Relaxed structures: Ti6CuAl

One point defect at a time was put into Ti6CuAl: Ti vacancy (site 1 of 2); Al-on-Ti antisite (site 1 of 2). The perfect cell has 24 atoms. Its lattice was held, and the atoms relaxed.

Ti6CuAl (P-6m2), relaxed in r2SCAN:
{"group": "P-6m2", "cell": {"a": 5.66, "c": 4.633}, "sites": [["Al", "1d", "1/3", "2/3", 0.5], ["Cu", "1a", 0, 0, 0], ["Ti", "3j", 0.0111, 0.5055, 0], ["Ti", "3k", 0.3241, 0.1621, 0.5]]}

Ti6CuAl (P-6m2), relaxed in PBEsol:
{"group": "P-6m2", "cell": {"a": 5.607, "c": 4.595}, "sites": [["Al", "1d", "1/3", "2/3", 0.5], ["Cu", "1a", 0, 0, 0], ["Ti", "3j", 0.01, 0.505, 0], ["Ti", "3k", 0.325, 0.1625, 0.5]]}

A neutral Ti vacancy (site 1 of 2) in Ti6CuAl (P-6m2), 24-atom cell, relaxed in r2SCAN:
23
Lattice="5.6605 0 4.6329 -2.8302 4.9021 4.6329 -2.8302 -4.9021 4.6329" pbc="T T T"
Ti -0.105 -1.555 2.547
Ti 2.74 -0.039 4.6
Cu 0.041 0.158 4.612
Ti -2.627 -0.176 4.656
Ti -1.426 2.549 4.666
Ti -1.537 -4.034 6.719
Ti -0.097 -1.576 6.78
Al 2.775 -1.612 6.89
Ti 4.235 0.823 6.949
Al -0.013 3.276 6.949
Al -2.877 -1.597 7.009
Ti -1.411 0.806 6.951
Ti 1.372 0.761 7.011
Ti -4.344 0.872 7.118
Ti -1.418 -2.464 9.204
Ti 1.669 -2.539 9.243
Cu 0.105 -0.061 9.266
Ti -2.713 -0.026 9.277
Ti -1.334 2.363 9.254
Ti 1.425 2.46 9.327
Cu 2.714 4.788 9.287
Ti 0.027 -1.569 11.521
Ti -1.404 0.819 11.581

A neutral Ti vacancy (site 1 of 2) in Ti6CuAl (P-6m2), 24-atom cell, relaxed in PBEsol:
23
Lattice="5.6069 0 4.5953 -2.8034 4.8557 4.5953 -2.8034 -4.8557 4.5953" pbc="T T T"
Ti -0.098 -1.542 2.528
Ti -2.613 -0.169 4.619
Ti 2.722 -0.034 4.56
Cu 0.042 0.152 4.575
Ti -1.413 2.515 4.631
Ti -1.517 -4 6.663
Ti -0.089 -1.562 6.72
Al 2.75 -1.596 6.834
Ti 1.402 -4.033 6.892
Ti -1.413 0.802 6.894
Ti 4.185 0.821 6.893
Al -0.014 3.245 6.893
Al -2.85 -1.584 6.952
Ti 1.36 0.765 6.954
Ti -4.299 0.858 7.066
Ti -1.389 -2.44 9.124
Ti 1.643 -2.508 9.167
Cu 0.114 -0.066 9.191
Ti -2.69 -0.025 9.205
Ti -1.323 2.342 9.176
Cu 2.693 4.743 9.211
Ti 1.419 2.423 9.257
Ti 0.018 -1.56 11.427

A neutral Al-on-Ti antisite (site 1 of 2) in Ti6CuAl (P-6m2), 24-atom cell, relaxed in r2SCAN:
24
Lattice="5.6605 0 4.6329 -2.8302 4.9021 4.6329 -2.8302 -4.9021 4.6329" pbc="T T T"
Ti -0.013 -1.565 2.321
Ti 1.349 0.794 2.312
Cu -2.827 -4.866 4.633
Al -1.435 -2.439 4.633
Ti -2.783 -0.053 4.628
Ti 2.801 -0.076 4.644
Cu -0.029 -0.021 4.632
Ti 1.363 2.449 4.606
Ti -1.364 2.514 4.621
Al -2.822 -1.617 6.943
Ti -1.368 0.837 6.94
Ti 4.221 0.831 6.949
Al -0.006 3.271 6.949
Al 2.819 -1.65 6.956
Ti 0.013 -1.605 6.97
Ti 1.371 0.764 6.977
Ti 1.485 -2.466 9.271
Ti -2.804 -0.015 9.263
Cu 0.014 -0.008 9.266
Ti -1.388 2.436 9.269
Ti 1.391 2.498 9.293
Ti 0.024 -1.569 11.555
Ti -1.409 0.767 11.591
Ti 1.396 0.791 11.562

A neutral Al-on-Ti antisite (site 1 of 2) in Ti6CuAl (P-6m2), 24-atom cell, relaxed in PBEsol:
24
Lattice="5.6069 0 4.5953 -2.8034 4.8557 4.5953 -2.8034 -4.8557 4.5953" pbc="T T T"
Ti -0.008 -1.554 2.301
Ti 1.341 0.784 2.294
Cu -2.797 -4.818 4.597
Al -1.42 -2.417 4.595
Ti 2.777 -0.074 4.607
Ti -2.764 -0.04 4.586
Cu -0.029 -0.024 4.593
Ti 1.353 2.42 4.568
Ti -1.351 2.487 4.584
Al -2.795 -1.602 6.884
Ti 0.014 -1.593 6.913
Al 2.793 -1.634 6.902
Ti -1.363 0.828 6.885
Ti 1.359 0.763 6.917
Ti 4.176 0.826 6.893
Al -0.005 3.24 6.893
Ti 1.456 -2.442 9.2
Ti -2.772 -0.015 9.188
Cu 0.018 -0.01 9.191
Ti -1.374 2.408 9.194
Ti 1.384 2.474 9.218
Ti 0.019 -1.558 11.464
Ti -1.399 0.766 11.496
Ti 1.387 0.785 11.468
